Relaxed structures: Zr2V2GeSi

One point defect at a time was put into Zr2V2GeSi: Ge vacancy; Ge-on-Zr antisite (5-fold site); V interstitial. The perfect cell has 24 atoms. Its lattice was held, and the atoms relaxed.

A neutral Ge vacancy in Zr2V2GeSi (P4mm), 24-atom cell, relaxed in PBEsol:
{"group": "I4mm", "cell": {"a": 7.333, "c": 14.445}, "sites": [["Ge", "2a", 0, 0, 0.625], ["Ge", "4b", 0, 0.5, 0.126], ["Si", "8c", 0.2491, 0.2491, 0.3728], ["V", "8d", 0, 0.2459, 0.2506], ["V", "8d", 0, 0.2508, 0.752], ["Zr", "2a", 0, 0, 0.428], ["Zr", "2a", 0, 0, 0.9271], ["Zr", "4b", 0, 0.5, 0.4291], ["Zr", "8c", 0.2473, 0.2473, 0.0703]]}

A neutral Ge-on-Zr antisite (5-fold site) in Zr2V2GeSi (P4mm), 24-atom cell, relaxed in PBEsol:
{"group": "I4mm", "cell": {"a": 7.333, "c": 14.445}, "sites": [["Ge", "2a", 0, 0, 0.7858], ["Ge", "8c", 0.2484, 0.2484, 0.8792], ["Si", "2a", 0, 0, 0.128], ["Si", "2a", 0, 0, 0.6121], ["Si", "4b", 0, 0.5, 0.1248], ["V", "8d", 0, 0.2465, 0.0048], ["V", "8d", 0, 0.2547, 0.5024], ["Zr", "2a", 0, 0, 0.3227], ["Zr", "4b", 0, 0.5, 0.3198], ["Zr", "8c", 0.2475, 0.2475, 0.6791]]}

A neutral V interstitial in Zr2V2GeSi (P4mm), 24-atom cell, relaxed in PBEsol:
25
Lattice="7.3326 0 0 0 -7.3326 0 -3.6663 3.6663 -7.2225" pbc="T T T"
V 0.468 1.093 -6.851
Ge -1.829 1.774 -5.459
Ge 1.856 -1.918 -5.401
Ge -1.779 -1.805 -5.351
Ge 2.043 1.889 -5.284
Zr 0.007 -3.732 -4.703
Zr 3.703 -0.038 -4.617
Zr 3.744 -3.63 -4.536
Zr 0.081 -0.058 -4.536
Zr 1.795 -5.458 -2.567
Zr 5.531 -5.425 -2.635
Zr 1.77 -1.754 -2.648
Zr 5.426 -1.825 -2.48
Si 0.029 -3.614 -1.877
Si 3.71 0.217 -1.935
Si 3.602 -3.664 -1.752
Si -0.09 0.022 -1.822
V 2.99 -1.349 -0.384
V 1.633 -7.049 -0.042
V 7.279 -5.555 -0.032
V 3.7 -5.478 -0.01
V 5.813 -3.857 -0.006
V 1.708 -3.778 -0.027
V 0.022 -1.791 -0.048
V 5.448 -0.046 -0.029
